Crystal record: Cr3Fe3Ge2 (Amm2)

This crystal was built from Cr3Fe3Sn2 (Amm2; itself made from Mn3Sn by substitution) by replacing Sn by Ge.

We optimised the atoms and lattice with plane-wave PBEsol in VASP, keeping the symmetry. For comparison we relaxed it with the machine-learned potential SevenNet-l3i5.

Computing times, on virtual CPUs of a shared server
Method | k-points | One run
PBEsol (VASP) | 8×8×8 | 3.5 min on 6 CPUs
r2SCAN+rVV10 (VASP) | 8×8×8 | 6.3 min on 8 CPUs
SevenNet-l3i5 | n/a | under 1 s on 1 CPU
One run is the wall time to compute the 8-atom cell from scratch, at fixed geometry with those k-points, plus any analysis of its bands, orbitals and charges, which differs between methods.

The density of states is a broadened average over interpolated bands, and can be 20% or more from the value at the Fermi level itself. The spins were started parallel, and another order may lie lower.

Property | Method and value
Formation energy (eV/atom) | PBEsol gives −0.032, SevenNet-l3i5 gives −0.067
Spin moment per atom (μB) | PBEsol gives 0.78
Volume per atom (Å³) | PBEsol gives 11.61, SevenNet-l3i5 gives 11.96
Bulk modulus (GPa) | SevenNet-l3i5 gives 185
Density of states at E_F (states/eV per atom) | PBEsol gives 0.92

It has no band gap in PBEsol, and the states at the Fermi level are mainly Cr d and Fe d.

At 0 K, SevenNet-l3i5 finds no imaginary vibration in a supercell of 64 atoms.

The crystal is orthorhombic (Amm2). Its primitive cell in fractional coordinates:
a, b, c = 4.139, 5.128, 5.128 Å; α, β, γ = 58.6°, 90°, 90°
Cr 0 0.1597 0.1597
Cr 0.5 0.8342 0.3253
Cr 0.5 0.3253 0.8342
Fe 0 0.1633 0.6737
Fe 0 0.6737 0.1633
Fe 0.5 0.842 0.842
Ge 0.5 0.3326 0.3326
Ge 0 0.6693 0.6693